Relaxed structures: SnGe5Si2

In SnGe5Si2, every Si atom was replaced by C or Pb. Each began in the structure of SnGe5Si2, and the atoms and the lattice relaxed within its symmetry.

SnGe5Si2 (Pmm2), relaxed in r2SCAN (VASP):
{"group": "Pmm2", "cell": {"a": 4.048, "b": 8.089, "c": 5.727}, "sites": [["Ge", "1c", 0.5, 0, 0.2328], ["Ge", "2g", 0, 0.2353, 0.7439], ["Ge", "2h", 0.5, 0.244, 0.4976], ["Si", "1a", 0, 0, 0.9955], ["Si", "1d", 0.5, 0.5, 0.2804], ["Sn", "1b", 0, 0.5, 0.0083]]}

SnGe5Si2 (Pmm2), relaxed in PBEsol (GPAW):
{"group": "Pmm2", "cell": {"a": 4.05, "b": 8.092, "c": 5.728}, "sites": [["Ge", "1c", 0.5, 0, 0.2332], ["Ge", "2g", 0, 0.2359, 0.7441], ["Ge", "2h", 0.5, 0.244, 0.4975], ["Si", "1a", 0, 0, 0.9961], ["Si", "1d", 0.5, 0.5, 0.2794], ["Sn", "1b", 0, 0.5, 0.008]]}

SnGe5C2 (Pmm2), relaxed in r2SCAN (VASP):
{"group": "Pmm2", "cell": {"a": 3.7, "b": 7.419, "c": 5.296}, "sites": [["C", "1a", 0, 0, 0.9701], ["C", "1d", 0.5, 0.5, 0.3023], ["Ge", "1c", 0.5, 0, 0.1792], ["Ge", "2g", 0, 0.223, 0.7632], ["Ge", "2h", 0.5, 0.2609, 0.4783], ["Sn", "1b", 0, 0.5, 0.0654]]}

SnGe5C2 (Pmm2), relaxed in PBEsol (GPAW):
{"group": "Pmm2", "cell": {"a": 3.688, "b": 7.419, "c": 5.298}, "sites": [["C", "1a", 0, 0, 0.9717], ["C", "1d", 0.5, 0.5, 0.3014], ["Ge", "1c", 0.5, 0, 0.1773], ["Ge", "2g", 0, 0.2234, 0.7646], ["Ge", "2h", 0.5, 0.2606, 0.4769], ["Sn", "1b", 0, 0.5, 0.0666]]}

SnGe5Pb2 (Pmm2), relaxed in PBEsol (GPAW):
{"group": "Pmm2", "cell": {"a": 4.244, "b": 8.654, "c": 6.184}, "sites": [["Ge", "1c", 0.5, 0, 0.2794], ["Ge", "2g", 0, 0.2429, 0.7313], ["Ge", "2h", 0.5, 0.2344, 0.5101], ["Pb", "1a", 0, 0, 0.0113], ["Pb", "1d", 0.5, 0.5, 0.268], ["Sn", "1b", 0, 0.5, 0.9585]]}
